Crystal record: Pb2HgSnTe2Se2 (P2/m)

Pb2HgSnTe2Se2 was derived from Pb2CdSnTe4 (P2/m) by replacing Cd by Hg, then replacing 50% of the Te by Se in an ordered pattern.

Structure relaxed by r2SCAN in the program VASP. Also run on that structure: the hybrid HSE06 (VASP). Relaxed separately: PBEsol (GPAW) and the machine-learned potential PET-MAD-S 1.6.

Computing times, on virtual CPUs of a shared Intel Xeon server
Method | k-points | One run
r2SCAN (VASP) | 5×9×5 | not given
r2SCAN (GPAW) | 5×9×5 | 6.5 min on 8 CPUs
PBEsol (GPAW) | 5×9×5 | 1.9 min on 8 CPUs
r2SCAN-L (VASP) | 5×9×5 | not given
SCAN (VASP) | 5×9×5 | not given
HSE06 (VASP) | 6×8×6 | not given
PET-MAD-S 1.6 | n/a | under 1 s on 1 CPU
One run is the wall time to compute the 8-atom cell from scratch, at fixed geometry with those k-points, plus any analysis of its bands, orbitals and charges, which differs between methods. HSE06 (VASP) takes its exact exchange from every second k-point along each axis.

A machine-learned potential finds that this structure, once disturbed, distorts and gains at least 15 meV per atom. HSE06 tends to make a metal's bands too wide and its moments too large, so a GGA is often nearer to measurement. The density of states is a broadened average over interpolated bands, and can be 20% or more from the value at the Fermi level itself.

data_Pb2HgSnTe2Se2
_symmetry_space_group_name_H-M 'P2/m'
_symmetry_Int_Tables_number 10
_cell_length_a 7.746
_cell_length_b 4.317
_cell_length_c 7.793
_cell_angle_alpha 90
_cell_angle_beta 112.09
_cell_angle_gamma 90
loop_
_atom_site_label
_atom_site_fract_x
_atom_site_fract_y
_atom_site_fract_z
Hg1 0.5 0.5 0
Sn1 0.5 0 0.5
Te1 0.7292 0 0.2342
Se1 0.246 0.5 0.2673
Pb1 0 0 0
Pb2 0 0.5 0.5

Property | Method and value
Formation energy (eV/atom) | r2SCAN gives −0.375, PBEsol gives −0.315, PET-MAD-S 1.6 gives −0.396
Volume per atom (Å³) | r2SCAN gives 30.19, PBEsol gives 28.85, PET-MAD-S 1.6 gives 30.38
Bulk modulus (GPa) | PET-MAD-S 1.6 gives 44
Density of states within 0.4 eV of E_F (states/eV per atom) | r2SCAN gives 0.23, HSE06 gives 0.17, PBEsol gives 0.25

It has no band gap in r2SCAN. It has none in HSE06 either.

At 0 K, PET-MAD-S 1.6 finds it unstable, with imaginary vibration at the zone centre (down to 58i cm⁻¹).